Relaxed structures from a DFT study of interstitial Ta in ZrO2 (P21/c)

They can include metastable forms and reference structures, such as a clean host or a free molecule. Learned potentials proposed many of the starting structures, and made any amorphous part.

A periodic cell (O48TaZr24, charge +5), relaxed in r2SCAN:
73
Lattice="6.0144 -5.2253 -5.2696 6.0144 5.2253 -5.2696 3.4302 0 10.5104" pbc="T T T"
O 8.396 0.998 -7.068
Zr 10.281 -0.203 -6.758
Zr 7.486 -2.858 -6.494
O 9.156 -1.749 -6.175
O 10.898 1.284 -5.373
O 6.458 -1.144 -5.33
O 11.432 -1.225 -5.177
O 6.18 3.995 -5.162
O 8.062 -3.384 -4.49
O 8.04 1.847 -4.474
Zr 9.839 -2.358 -4.166
Zr 9.885 2.817 -4.171
Zr 12.079 0.21 -3.764
Zr 6.97 0.271 -3.677
O 8.705 -0.779 -3.51
O 10.522 1.372 -2.771
O 4.858 -3.491 -2.674
O 5.346 1.461 -2.7
O 11.011 -1.322 -2.563
O 5.934 -1.231 -2.595
O 5.77 4.035 -2.55
O 7.506 -4.334 -1.904
O 2.583 0.798 -1.864
O 7.686 0.93 -1.815
O 12.78 0.872 -1.765
Zr 9.399 -0.2 -1.574
Zr 14.433 -0.143 -1.553
Zr 4.407 -0.028 -1.516
Zr 6.484 -2.739 -1.097
Zr 6.51 2.496 -1.112
O 3.149 -1.771 -0.916
O 8.222 -1.746 -0.866
O 8.237 3.534 -0.863
O 4.927 1.339 -0.096
O 10.063 1.279 -0.143
O 10.518 -1.284 0.028
O 5.377 -1.223 0.071
O 7.205 -3.473 0.797
O 7.224 1.803 0.798
O 12.283 1.833 0.85
Zr 8.937 -2.441 1.045
Zr 8.964 2.799 1.031
Zr 11.036 0.084 1.446
Zr 1.013 0.2 1.483
Zr 6.046 0.257 1.505
O 7.759 -0.872 1.745
O 2.664 -0.815 1.698
O 12.862 -0.738 1.795
O 7.935 4.393 1.833
O 9.674 -3.978 2.483
O 9.509 1.288 2.523
O 4.433 1.378 2.495
O 10.098 -1.405 2.63
O 10.575 3.555 2.608
O 4.922 -1.316 2.701
O 6.739 0.835 3.439
Zr 8.476 -0.209 3.605
Zr 3.367 -0.154 3.696
Zr 5.558 -2.762 4.102
Zr 5.606 2.413 4.099
O 7.402 -1.786 4.405
Zr 10.346 2.351 4.42
O 7.384 3.439 4.418
O 9.26 -3.935 5.096
O 4.011 1.281 5.11
O 4.545 -1.229 5.302
O 8.989 1.205 5.258
Zr 8.528 -2.286 6.013
O 6.287 1.803 6.106
Zr 7.957 2.913 6.425
Zr 5.164 0.252 6.693
O 7.041 -0.947 7.004
Ta 6.439 -2.594 7.861

A periodic cell (O96TaZr48, charge +3), relaxed in r2SCAN:
145
Lattice="-4.2916 10.4506 -5.2504 -4.2916 -10.4506 -5.2504 -6.8758 0 10.5295" pbc="T T T"
Zr -7.682 0.202 -8.962
O -8.779 -1.347 -7.787
O -6.927 -4.41 -7.032
O -6.939 0.845 -7.049
Zr -10.335 -0.159 -6.806
Zr -8.033 -2.827 -6.406
Zr -8.121 2.404 -6.355
O -6.304 -1.791 -6.116
O -6.37 3.431 -6.074
O -4.539 -9.192 -5.356
O -9.692 1.303 -5.355
O -4.532 -3.975 -5.349
O -4.528 1.243 -5.345
O -4.679 6.39 -5.273
O -9.058 -1.171 -5.216
O -7.4 -3.417 -4.41
O -7.366 1.789 -4.418
Zr -10.503 -2.335 -4.336
Zr -5.622 -7.629 -4.16
Zr -5.616 -2.395 -4.145
Zr -5.614 2.816 -4.137
Zr -5.701 8.048 -4.088
Zr -8.504 -5.029 -3.732
Zr -3.408 -5.015 -3.724
Zr -3.369 0.187 -3.718
Zr -8.485 0.26 -3.719
Zr -8.555 5.432 -3.712
Zr -3.402 5.382 -3.687
O -6.801 -6.042 -3.493
O -11.911 -0.834 -3.494
O -6.759 -0.827 -3.462
O -6.796 4.377 -3.444
O -4.963 -9.102 -2.735
O -4.991 -3.875 -2.731
O -4.924 1.337 -2.727
O -10.1 1.374 -2.714
O -4.958 6.569 -2.703
O -10.436 -3.732 -2.646
O -4.521 -6.567 -2.514
O -4.453 -1.354 -2.51
O -9.583 -1.294 -2.533
O -9.63 3.892 -2.506
O -4.481 3.872 -2.507
O -7.909 -4.36 -1.823
O -2.687 -4.405 -1.778
O -12.905 0.844 -1.79
O -7.773 0.884 -1.787
O -7.8 6.092 -1.754
O -2.641 0.811 -1.749
Zr -6.074 -5.417 -1.523
Zr -6.037 -0.215 -1.517
Zr -11.093 -0.045 -1.496
Zr -6.053 5.019 -1.53
Zr -8.985 -2.787 -1.056
Zr -3.827 -2.834 -1.097
Zr -8.925 2.429 -1.087
Zr -3.822 2.398 -1.082
Zr -8.996 7.635 -1.141
O -12.296 -1.78 -0.861
O -7.245 -6.948 -0.835
O -2.043 -1.814 -0.833
O -7.241 -1.743 -0.823
O -2.066 3.445 -0.838
O -7.227 3.5 -0.8
O -7.185 8.683 -0.845
O -10.574 -3.962 -0.056
O -5.427 -3.955 -0.113
O -10.518 1.302 -0.076
O -5.404 1.281 -0.1
O -10.533 6.459 -0.094
O -5.357 6.494 -0.099
O -10.066 -6.502 0.128
O -4.916 -6.473 0.103
O -4.912 -1.256 0.107
O -10.08 -1.238 0.132
O -10.094 3.918 0.114
O -4.904 3.961 0.113
O -8.214 -8.691 0.827
O -8.242 -3.455 0.837
O -13.385 1.721 0.837
O -8.216 1.767 0.849
O -3.086 1.776 0.847
O -13.425 -3.463 0.882
O -3.14 -3.437 0.876
O -8.318 7.002 0.896
Zr -6.48 -7.598 1.088
Zr -6.484 -2.391 1.101
Zr -11.687 2.792 1.125
Zr -6.486 2.843 1.119
Zr -11.616 -2.414 1.179
Zr -9.405 -5.007 1.544
Zr -4.271 0.237 1.526
Zr -9.519 5.266 1.533
Zr -9.378 0.225 1.564
O -7.661 -6.074 1.799
O -12.812 -0.872 1.792
O -7.653 -0.856 1.821
O -2.516 -0.819 1.789
O -12.84 4.337 1.826
O -7.706 4.379 1.826
O -5.831 -3.87 2.529
O -10.981 1.329 2.543
O -5.829 1.368 2.535
O -10.991 -3.886 2.555
O -11.028 6.515 2.571
Ta -8.152 7.835 2.641
O -5.328 -1.343 2.733
O -5.362 3.923 2.738
O -10.182 8.954 2.688
O -10.491 -6.596 2.752
O -10.489 -1.359 2.76
O -10.512 3.847 2.751
O -8.666 -4.373 3.467
O -8.659 0.844 3.489
O -3.51 0.869 3.463
O -8.701 6.056 3.53
Zr -6.941 -5.455 3.724
Zr -12.056 -0.211 3.749
Zr -6.915 -0.223 3.744
Zr -12.049 -5.467 3.762
Zr -12.126 4.962 3.758
Zr -6.904 4.965 3.787
Zr -9.834 -8.072 4.169
Zr -9.836 -2.838 4.188
Zr -9.84 2.369 4.199
Zr -4.677 2.405 4.157
O -8.104 -6.997 4.439
Zr -10.112 7.556 4.377
O -8.078 -1.775 4.451
O -8.105 3.46 4.459
O -6.254 1.273 5.16
O -5.746 -1.268 5.344
O -10.916 -6.511 5.388
O -10.894 -1.275 5.402
O -10.919 3.917 5.393
O -10.963 9.179 5.39
O -9.079 -3.486 6.113
O -9.076 1.719 6.123
Zr -7.334 -2.442 6.345
Zr -7.353 2.817 6.381
Zr -5.125 0.256 6.751
O -8.412 -0.869 7.109
O -8.519 4.352 7.075
O -6.667 1.3 7.799
Zr -7.813 -0.204 9.018

A periodic cell (O96TaZr48, charge +1), relaxed in r2SCAN:
145
Lattice="-4.2916 10.4506 -5.2504 -4.2916 -10.4506 -5.2504 -6.8758 0 10.5295" pbc="T T T"
Zr -7.631 -0.002 -8.966
Ta -7.518 2.633 -8.821
O -9.148 1.413 -7.956
O -8.783 -1.363 -7.751
O -6.769 1.142 -7.275
O -6.889 -4.297 -7.069
Zr -10.345 -0.196 -6.767
Zr -8.101 -2.82 -6.327
Zr -8.173 2.434 -6.186
O -6.441 -1.596 -5.997
O -6.427 3.585 -5.981
O -4.539 -3.902 -5.362
O -4.514 1.301 -5.363
O -4.537 6.486 -5.37
O -9.723 1.256 -5.303
O -4.352 -9.06 -5.21
O -9.201 -1.257 -5.121
O -7.349 -3.47 -4.433
O -7.293 1.655 -4.436
O -7.355 6.951 -4.436
Zr -5.819 -7.54 -4.158
Zr -5.656 8.042 -4.15
Zr -10.777 -2.372 -4.135
Zr -5.644 -2.329 -4.141
Zr -5.606 2.849 -4.137
Zr -8.582 -4.958 -3.707
Zr -3.439 -4.864 -3.712
Zr -8.557 0.211 -3.689
Zr -3.371 0.236 -3.715
Zr -8.544 5.445 -3.688
Zr -3.375 5.461 -3.725
O -6.876 -6.022 -3.378
O -11.96 -0.882 -3.419
O -6.839 -0.892 -3.37
O -6.835 4.321 -3.392
O -10.132 -3.851 -2.713
O -4.988 -3.817 -2.714
O -10.099 1.36 -2.712
O -4.947 1.352 -2.727
O -4.954 6.567 -2.736
O -4.503 -6.487 -2.457
O -9.637 -1.324 -2.479
O -4.472 -1.308 -2.5
O -9.637 3.898 -2.47
O -4.479 3.893 -2.513
O -12.862 0.925 -1.912
O -7.81 -4.313 -1.772
O -2.607 -4.302 -1.845
O -7.768 0.892 -1.794
O -2.6 0.915 -1.796
O -7.772 6.118 -1.793
Zr -6.096 -5.407 -1.48
Zr -11.205 -0.209 -1.498
Zr -6.058 -0.217 -1.496
Zr -6.045 5.019 -1.51
Zr -8.976 -2.805 -1.065
Zr -3.824 -2.803 -1.088
Zr -8.925 2.412 -1.095
Zr -3.86 2.396 -1.113
Zr -8.958 7.63 -1.08
O -7.248 -6.941 -0.783
O -12.421 -1.686 -0.755
O -7.249 -1.718 -0.767
O -2.113 -1.704 -0.806
O -7.213 3.504 -0.783
O -2.131 3.532 -0.819
O -7.235 8.743 -0.806
O -10.541 -3.953 -0.086
O -5.395 -3.945 -0.088
O -10.453 1.271 -0.113
O -5.417 1.274 -0.102
O -10.536 6.508 -0.082
O -5.392 6.517 -0.105
O -10.058 -6.486 0.144
O -4.909 -1.272 0.132
O -10.014 3.974 0.141
O -4.897 3.977 0.13
O -4.951 -6.481 0.186
O -10.067 -1.265 0.153
O -13.054 1.413 0.641
O -8.218 -8.709 0.806
O -13.36 -3.498 0.814
O -3.113 1.699 0.788
O -8.206 6.975 0.828
O -8.219 -3.475 0.855
O -8.191 1.76 0.854
Zr -11.607 -2.418 1.129
Zr -6.481 -2.4 1.13
Zr -11.494 2.768 1.087
Zr -6.471 2.847 1.132
Zr -6.516 -7.618 1.156
Zr -9.345 0.211 1.549
Zr -4.269 0.204 1.544
Zr -9.382 5.463 1.549
Zr -9.397 -5.002 1.558
O -7.639 -0.869 1.848
O -2.506 -0.859 1.819
O -12.941 4.188 1.834
O -7.663 4.364 1.842
O -7.684 -6.1 1.861
O -12.814 -1.024 1.963
O -10.967 -3.877 2.549
O -5.817 -3.875 2.542
O -10.897 1.333 2.534
O -5.811 1.354 2.541
O -10.986 6.562 2.531
O -10.49 -6.556 2.774
O -10.462 -1.323 2.783
O -5.325 -1.341 2.764
O -10.517 3.89 2.764
O -5.341 3.904 2.764
O -10.483 9.118 2.763
O -3.469 0.907 3.436
O -8.639 -4.331 3.473
O -8.613 0.885 3.482
O -8.638 6.118 3.457
Zr -12.065 -5.425 3.761
Zr -6.905 -5.419 3.765
Zr -12.04 -0.182 3.752
Zr -6.898 -0.207 3.764
Zr -12.066 5.007 3.776
Zr -6.909 5.017 3.756
Zr -9.739 -8.07 4.122
Zr -9.813 -2.804 4.172
Zr -9.805 2.403 4.181
Zr -4.677 2.409 4.166
Zr -9.829 7.617 4.166
O -8.072 -6.93 4.501
O -8.091 -1.716 4.481
O -8.097 3.508 4.477
O -6.253 1.28 5.17
O -10.976 9.15 5.343
O -5.759 -1.267 5.384
O -10.922 -1.237 5.399
O -10.917 3.966 5.395
O -10.93 -6.443 5.471
O -9.049 -3.477 6.085
O -9.064 1.752 6.104
Zr -7.324 -2.377 6.386
Zr -7.337 2.845 6.393
Zr -5.102 0.222 6.777
O -8.52 -0.864 7.127
O -8.523 4.365 7.107
O -6.684 1.337 7.813
Zr -7.769 -0.193 9.011

A periodic cell (O96TaZr48, charge +5), relaxed in r2SCAN:
145
Lattice="-4.2916 10.4506 -5.2504 -4.2916 -10.4506 -5.2504 -6.8758 0 10.5295" pbc="T T T"
Zr -7.763 0.008 -9.014
Ta -7.087 2.844 -8.171
O -9.097 1.464 -7.975
O -8.792 -1.32 -7.758
O -6.881 1.127 -7.162
O -6.966 -4.336 -7.086
Zr -10.447 -0.291 -6.756
Zr -8.144 -2.826 -6.323
O -6.427 3.405 -6.32
O -6.438 -1.655 -6.06
O -6.278 -6.983 -6.043
Zr -8.43 2.335 -5.871
O -4.547 -4.017 -5.369
O -4.554 1.267 -5.373
O -4.542 6.488 -5.36
O -4.459 -9.248 -5.349
O -9.847 1.141 -5.224
O -9.215 -1.316 -5.117
O -7.351 -3.511 -4.448
O -7.362 1.662 -4.365
O -7.375 6.94 -4.434
Zr -5.67 -2.359 -4.155
Zr -5.687 8.02 -4.155
Zr -5.757 -7.658 -4.144
Zr -10.795 -2.425 -4.113
Zr -5.57 2.791 -4.12
Zr -3.415 5.46 -3.75
Zr -8.558 -5.014 -3.714
Zr -3.452 -4.807 -3.741
Zr -3.382 0.2 -3.731
Zr -8.547 5.44 -3.659
Zr -8.601 0.089 -3.604
O -6.808 4.308 -3.507
O -6.752 -6.086 -3.387
O -11.96 -0.864 -3.414
O -6.836 -0.91 -3.396
O -10.105 -3.891 -2.711
O -4.987 -3.869 -2.724
O -10.116 1.335 -2.677
O -4.968 1.345 -2.733
O -4.987 6.576 -2.733
O -9.653 -1.368 -2.472
O -4.484 -1.348 -2.513
O -9.671 3.881 -2.465
O -4.461 3.871 -2.529
O -4.372 -6.571 -2.321
O -2.6 -4.334 -1.858
O -7.812 -4.376 -1.77
O -7.785 0.81 -1.763
O -2.633 0.879 -1.816
O -7.784 6.069 -1.787
O -12.947 0.879 -1.74
Zr -6.042 -0.255 -1.486
Zr -11.229 -0.228 -1.498
Zr -6.033 5.004 -1.522
Zr -6.145 -5.422 -1.449
Zr -3.836 -2.828 -1.083
Zr -8.881 2.393 -1.133
Zr -3.83 2.378 -1.114
Zr -9.004 7.6 -1.08
Zr -8.988 -2.837 -1.046
O -7.225 -7.012 -0.755
O -7.239 -1.774 -0.79
O -12.414 -1.73 -0.78
O -2.118 -1.744 -0.812
O -7.162 3.444 -0.844
O -7.252 8.672 -0.808
O -12.337 3.461 -0.746
O -10.572 -3.951 -0.074
O -5.395 -3.996 -0.079
O -10.489 1.263 -0.11
O -5.383 1.25 -0.105
O -10.564 6.489 -0.063
O -5.405 6.471 -0.094
O -10.079 -1.268 0.14
O -4.915 -1.301 0.132
O -4.861 3.947 0.123
O -9.93 3.996 0.094
O -10.08 -6.498 0.167
O -4.994 -6.533 0.253
O -3.083 1.697 0.801
O -8.232 6.988 0.84
O -8.301 -8.702 0.885
O -13.397 -3.463 0.85
O -8.234 -3.501 0.856
O -13.295 1.74 0.92
O -8.232 1.783 0.85
Zr -11.292 2.798 0.988
Zr -11.653 -2.391 1.118
Zr -6.497 -2.42 1.129
Zr -6.466 2.827 1.124
Zr -6.642 -7.629 1.26
Zr -9.349 0.19 1.547
Zr -4.299 0.186 1.541
Zr -9.449 -4.989 1.565
Zr -9.344 5.46 1.567
O -7.65 -0.874 1.824
O -2.52 -0.864 1.817
O -12.853 -0.841 1.85
O -12.798 4.256 1.831
O -7.623 4.372 1.818
O -7.736 -6.084 1.881
O -11.007 -3.855 2.543
O -5.83 1.337 2.533
O -10.96 1.368 2.518
O -10.988 6.553 2.549
O -5.837 -3.89 2.556
O -10.466 3.901 2.723
O -5.336 -1.354 2.759
O -10.522 -1.321 2.763
O -5.317 3.872 2.769
O -10.502 9.097 2.763
O -10.536 -6.553 2.861
O -8.678 -4.349 3.485
O -8.663 0.845 3.474
O -3.495 0.885 3.45
O -8.639 6.093 3.476
Zr -12.156 -5.384 3.675
Zr -6.934 -5.412 3.761
Zr -12.044 -0.209 3.752
Zr -6.914 -0.219 3.758
Zr -6.903 4.997 3.762
Zr -12 5.085 3.767
Zr -9.837 -8.061 4.151
Zr -9.826 -2.806 4.153
Zr -9.809 2.389 4.163
Zr -4.71 2.388 4.181
Zr -9.817 7.616 4.167
O -8.101 3.473 4.449
O -8.098 -1.748 4.452
O -6.282 1.258 5.166
O -10.949 -1.282 5.377
O -5.771 -1.279 5.385
O -11.002 3.956 5.357
O -10.966 9.106 5.371
O -10.703 -6.729 5.81
O -9.077 -3.469 6.079
O -9.114 1.759 6.095
Zr -7.327 -2.384 6.373
Zr -7.365 2.815 6.381
Zr -5.142 0.189 6.81
O -8.532 -0.869 7.073
O -8.549 4.38 7.052
O -6.69 1.348 7.798
Zr -7.801 -0.232 8.99

A periodic cell (O96TaZr48, charge +2, atomic moments summing to 0.8 μB), relaxed in r2SCAN:
145
Lattice="-4.2916 10.4506 -5.2504 -4.2916 -10.4506 -5.2504 -6.8758 0 10.5295" pbc="T T T"
Zr -7.853 0.175 -8.895
O -8.836 -1.363 -7.747
O -6.923 -4.352 -7.057
O -6.967 0.824 -7.055
Zr -10.396 -0.217 -6.753
Zr -8.115 -2.841 -6.353
Zr -8.111 2.394 -6.366
O -6.391 -1.756 -6.052
O -6.367 3.472 -6.086
O -4.539 -3.963 -5.351
O -9.678 1.265 -5.377
O -4.508 1.272 -5.43
O -4.548 6.488 -5.356
O -4.559 -9.181 -5.348
O -9.205 -1.271 -5.17
O -7.33 1.744 -4.46
O -7.378 -3.485 -4.418
O -7.395 6.965 -4.42
Zr -10.738 -2.46 -4.202
Zr -5.619 2.831 -4.155
Zr -5.652 -7.62 -4.144
Zr -5.626 -2.415 -4.138
Zr -5.674 8.037 -4.138
Zr -8.467 0.207 -3.801
Zr -8.542 -5.03 -3.723
Zr -3.413 -4.996 -3.715
Zr -3.387 0.205 -3.718
Zr -8.549 5.43 -3.724
Zr -3.401 5.426 -3.708
O -11.965 -0.922 -3.507
O -6.767 -0.861 -3.456
O -6.81 4.344 -3.451
O -6.811 -6.089 -3.429
O -4.961 1.338 -2.754
O -10.038 1.35 -2.818
O -5.049 -9.077 -2.707
O -10.132 -3.922 -2.734
O -4.983 -3.889 -2.722
O -4.968 6.558 -2.733
O -9.509 -1.449 -2.599
O -4.477 -6.568 -2.516
O -4.478 -1.352 -2.501
O -9.639 3.877 -2.513
O -4.486 3.87 -2.505
O -7.798 -4.373 -1.784
O -2.66 -4.366 -1.782
Zr -11.013 -0.223 -1.812
O -7.793 0.859 -1.822
O -2.646 0.86 -1.79
O -7.803 6.077 -1.805
O -12.879 0.824 -1.59
Zr -6.048 -5.462 -1.513
Zr -6.055 -0.217 -1.519
Zr -6.063 5 -1.532
Zr -8.937 -2.872 -1.11
Zr -3.841 -2.833 -1.093
Zr -8.943 2.413 -1.127
Zr -3.83 2.385 -1.093
Zr -8.982 7.611 -1.103
O -7.253 -6.986 -0.807
O -2.113 -1.757 -0.821
O -7.266 -1.723 -0.795
O -7.238 3.482 -0.809
O -2.103 3.476 -0.807
O -7.236 8.665 -0.842
O -12.489 -1.617 -0.698
O -10.603 1.39 -0.201
O -5.428 -3.965 -0.1
O -10.544 -3.945 -0.1
O -5.415 1.265 -0.107
O -5.393 6.479 -0.118
O -10.061 -6.491 0.147
O -4.911 -6.5 0.105
O -4.933 -1.272 0.13
O -10.253 -1.135 0.123
O -10.042 4.025 0.117
O -4.925 3.953 0.124
Ta -12.231 0.179 0.39
O -8.248 -3.456 0.84
O -8.239 1.745 0.804
O -3.104 1.753 0.844
O -8.204 6.941 0.806
O -8.239 -8.718 0.9
O -13.414 1.829 0.906
Zr -6.486 -7.618 1.086
Zr -6.483 -2.405 1.117
Zr -6.486 2.832 1.116
Zr -11.617 2.989 1.108
Zr -11.621 -2.554 1.162
Zr -9.339 0.215 1.532
Zr -4.275 0.219 1.538
Zr -9.379 5.479 1.548
Zr -9.371 -5.024 1.555
O -7.654 -6.086 1.819
O -7.684 -0.888 1.846
O -2.539 -0.851 1.803
O -12.813 4.428 1.834
O -12.947 -1.056 1.887
O -7.688 4.33 1.851
O -11.237 1.103 2.198
O -5.828 -3.884 2.522
O -5.874 1.342 2.537
O -10.973 6.555 2.549
O -10.961 -3.951 2.567
O -10.49 -6.579 2.775
O -10.531 -1.405 2.773
O -5.377 -1.343 2.766
O -10.506 3.803 2.768
O -5.346 3.863 2.761
O -10.492 9.103 2.774
O -8.758 0.874 3.444
O -8.63 -4.336 3.462
O -3.558 0.844 3.488
O -8.624 6.139 3.456
Zr -6.902 -5.416 3.736
Zr -6.907 5.01 3.739
Zr -12.086 -5.457 3.772
Zr -12.082 -0.257 3.788
Zr -6.936 -0.219 3.762
Zr -12.092 5.019 3.77
Zr -9.867 -8.02 4.191
Zr -9.833 -2.841 4.191
Zr -4.703 2.388 4.182
Zr -9.864 7.614 4.196
Zr -9.783 2.446 4.252
O -8.123 -6.916 4.466
O -8.119 -1.721 4.474
O -8.088 3.499 4.499
O -6.267 -3.923 5.16
O -6.282 1.262 5.179
O -10.931 -6.498 5.394
O -10.938 -1.27 5.404
O -5.779 -1.255 5.388
O -10.922 3.96 5.401
O -10.995 9.149 5.407
O -9.098 -3.464 6.119
O -9.073 1.752 6.131
O -9.067 6.89 6.062
Zr -7.359 -2.401 6.386
Zr -7.327 2.834 6.418
Zr -5.137 0.178 6.796
O -8.52 -0.856 7.092
O -8.534 4.334 7.111
O -6.63 1.334 7.822
Zr -7.798 -0.23 9.029

A periodic cell (O96TaZr48, charge +4, atomic moments summing to 0.8 μB), relaxed in r2SCAN:
145
Lattice="-4.2916 10.4506 -5.2504 -4.2916 -10.4506 -5.2504 -6.8758 0 10.5295" pbc="T T T"
Zr -7.729 0.018 -9.019
Ta -7.152 2.809 -8.155
O -9.068 1.5 -7.987
O -8.783 -1.312 -7.755
O -6.859 1.039 -7.157
O -6.956 -4.332 -7.098
Zr -10.421 -0.275 -6.743
Zr -8.14 -2.826 -6.327
O -6.433 3.402 -6.285
O -6.425 -1.676 -6.062
O -6.287 -6.973 -6.049
Zr -8.364 2.373 -5.924
O -4.467 -9.255 -5.36
O -4.537 -4.026 -5.371
O -4.551 1.259 -5.372
O -4.545 6.484 -5.364
O -9.826 1.149 -5.24
O -9.21 -1.319 -5.114
O -7.35 -3.516 -4.455
O -7.38 6.956 -4.427
O -7.362 1.679 -4.327
Zr -5.668 -2.36 -4.154
Zr -5.681 8.029 -4.153
Zr -5.752 -7.633 -4.148
Zr -10.79 -2.42 -4.116
Zr -5.584 2.788 -4.129
Zr -3.417 5.455 -3.756
Zr -8.561 -5.011 -3.718
Zr -3.446 -4.827 -3.73
Zr -3.383 0.2 -3.734
Zr -8.548 5.439 -3.67
Zr -8.598 0.114 -3.628
O -6.799 4.328 -3.508
O -6.788 -6.093 -3.393
O -11.953 -0.862 -3.42
O -6.836 -0.907 -3.399
O -10.112 -3.888 -2.717
O -4.987 -3.847 -2.727
O -10.118 1.333 -2.678
O -4.969 1.348 -2.733
O -4.982 6.58 -2.736
O -9.649 -1.366 -2.478
O -4.482 -1.334 -2.511
O -9.661 3.876 -2.467
O -4.463 3.87 -2.533
O -4.417 -6.488 -2.365
O -7.81 -4.366 -1.782
O -2.604 -4.326 -1.844
O -7.8 0.801 -1.752
O -2.629 0.884 -1.823
O -7.787 6.07 -1.785
O -12.946 0.87 -1.746
Zr -6.131 -5.423 -1.455
Zr -11.222 -0.229 -1.499
Zr -6.05 -0.247 -1.49
Zr -6.038 5.003 -1.528
Zr -8.981 -2.838 -1.058
Zr -3.837 -2.82 -1.085
Zr -8.893 2.389 -1.127
Zr -3.828 2.38 -1.117
Zr -8.995 7.605 -1.086
O -7.24 -6.993 -0.76
O -7.233 -1.776 -0.793
O -12.405 -1.742 -0.793
O -2.115 -1.737 -0.811
O -7.167 3.44 -0.849
O -7.246 8.685 -0.81
O -12.346 3.46 -0.75
O -10.559 -3.961 -0.085
O -5.397 -3.98 -0.085
O -10.498 1.266 -0.104
O -5.381 1.255 -0.107
O -10.553 6.492 -0.075
O -5.407 6.472 -0.1
O -10.073 -1.271 0.135
O -4.913 -1.29 0.129
O -4.868 3.947 0.118
O -9.952 3.989 0.098
O -10.081 -6.502 0.165
O -5.006 -6.507 0.242
O -13.386 -3.485 0.834
O -3.075 1.702 0.793
O -8.229 6.993 0.835
O -8.288 -8.703 0.874
O -8.231 -3.499 0.855
O -13.292 1.696 0.911
O -8.232 1.782 0.856
Zr -11.335 2.802 1.004
Zr -11.639 -2.408 1.108
Zr -6.493 -2.417 1.124
Zr -6.469 2.825 1.119
Zr -6.608 -7.635 1.233
Zr -9.356 0.191 1.546
Zr -4.284 0.191 1.539
Zr -9.434 -5 1.562
Zr -9.349 5.462 1.554
O -12.841 -0.892 1.84
O -7.645 -0.869 1.818
O -2.505 -0.85 1.816
O -7.625 4.377 1.805
O -7.723 -6.096 1.876
O -12.816 4.262 1.856
O -10.997 -3.867 2.537
O -5.835 -3.889 2.549
O -5.824 1.336 2.53
O -10.957 1.359 2.518
O -10.988 6.549 2.544
O -10.468 3.894 2.72
O -5.33 -1.353 2.755
O -10.505 -1.334 2.757
O -5.325 3.872 2.765
O -10.5 9.096 2.758
O -10.532 -6.56 2.856
O -3.483 0.893 3.445
O -8.672 -4.356 3.481
O -8.66 0.84 3.475
O -8.642 6.085 3.467
Zr -12.146 -5.388 3.674
Zr -12.048 -0.219 3.741
Zr -6.928 -5.421 3.758
Zr -6.911 -0.22 3.754
Zr -6.907 4.994 3.756
Zr -12.012 5.064 3.759
Zr -9.835 -8.07 4.16
Zr -9.822 -2.814 4.155
Zr -9.813 2.383 4.161
Zr -4.701 2.391 4.177
Zr -9.82 7.61 4.164
O -8.091 -1.754 4.445
O -8.098 3.466 4.441
O -6.277 1.258 5.161
O -10.942 -1.291 5.379
O -5.766 -1.276 5.38
O -10.995 3.952 5.352
O -10.955 9.1 5.37
O -10.708 -6.732 5.781
O -9.069 -3.474 6.08
O -9.109 1.758 6.091
Zr -7.324 -2.388 6.369
Zr -7.363 2.812 6.38
Zr -5.132 0.193 6.805
O -8.547 4.375 7.049
O -8.528 -0.871 7.067
O -6.685 1.344 7.79
Zr -7.795 -0.23 8.991

A periodic cell (O48TaZr24, charge +1), relaxed in r2SCAN:
73
Lattice="6.0144 -5.2253 -5.2696 6.0144 5.2253 -5.2696 3.4302 0 10.5104" pbc="T T T"
O 8.46 0.822 -6.976
Zr 10.284 -0.216 -6.779
Zr 7.419 -2.82 -6.456
Zr 7.121 2.403 -6.189
O 9.154 -1.791 -6.144
O 10.873 1.3 -5.373
O 6.398 -1.174 -5.296
O 11.44 -1.234 -5.172
O 6.171 3.999 -5.144
O 8.067 -3.413 -4.456
O 8.048 1.821 -4.389
Zr 9.831 -2.374 -4.183
Zr 9.826 2.855 -4.167
Zr 12.085 0.233 -3.768
Zr 6.918 0.237 -3.728
O 8.704 -0.797 -3.507
O 10.519 1.379 -2.762
O 5.07 -3.76 -2.719
O 5.34 1.411 -2.712
O 5.955 -1.284 -2.619
O 11.005 -1.319 -2.562
O 5.815 3.936 -2.538
O 7.551 -4.345 -1.851
O 2.543 0.863 -1.869
O 7.673 0.891 -1.801
O 12.828 0.861 -1.83
Zr 4.315 -0.162 -1.599
Zr 9.399 -0.2 -1.564
Zr 14.533 -0.182 -1.587
Zr 6.435 -2.762 -1.123
Zr 6.494 2.431 -1.112
O 8.206 -1.737 -0.881
O 8.239 3.509 -0.861
O 2.939 -1.671 -0.791
O 4.928 1.286 -0.11
O 10.08 1.312 -0.122
O 10.517 -1.23 0.042
O 5.365 -1.255 0.055
O 12.502 1.735 0.728
O 7.203 -3.451 0.792
O 7.238 1.795 0.812
Zr 8.948 -2.374 1.042
Zr 9.006 2.82 1.053
Zr 0.909 0.241 1.519
Zr 11.129 0.217 1.53
Zr 6.045 0.257 1.496
O 7.772 -0.833 1.732
O 2.614 -0.804 1.762
O 12.901 -0.806 1.798
O 7.891 4.404 1.782
O 9.629 -3.879 2.468
O 9.492 1.34 2.548
O 4.439 1.376 2.494
O 10.105 -1.355 2.642
O 10.365 3.819 2.65
O 4.924 -1.321 2.694
O 6.742 0.854 3.438
Zr 3.358 -0.174 3.7
Zr 8.527 -0.183 3.659
Zr 5.619 -2.796 4.1
Zr 5.613 2.43 4.114
O 7.396 -1.763 4.318
O 7.378 3.469 4.387
O 9.274 -3.946 5.073
O 4.004 1.291 5.104
O 9.051 1.235 5.223
O 4.569 -1.242 5.304
Zr 8.33 -2.344 6.114
O 6.292 1.845 6.074
Zr 8.025 2.875 6.387
Zr 5.159 0.272 6.711
O 6.981 -0.775 6.912
Ta 6.427 -2.587 7.863
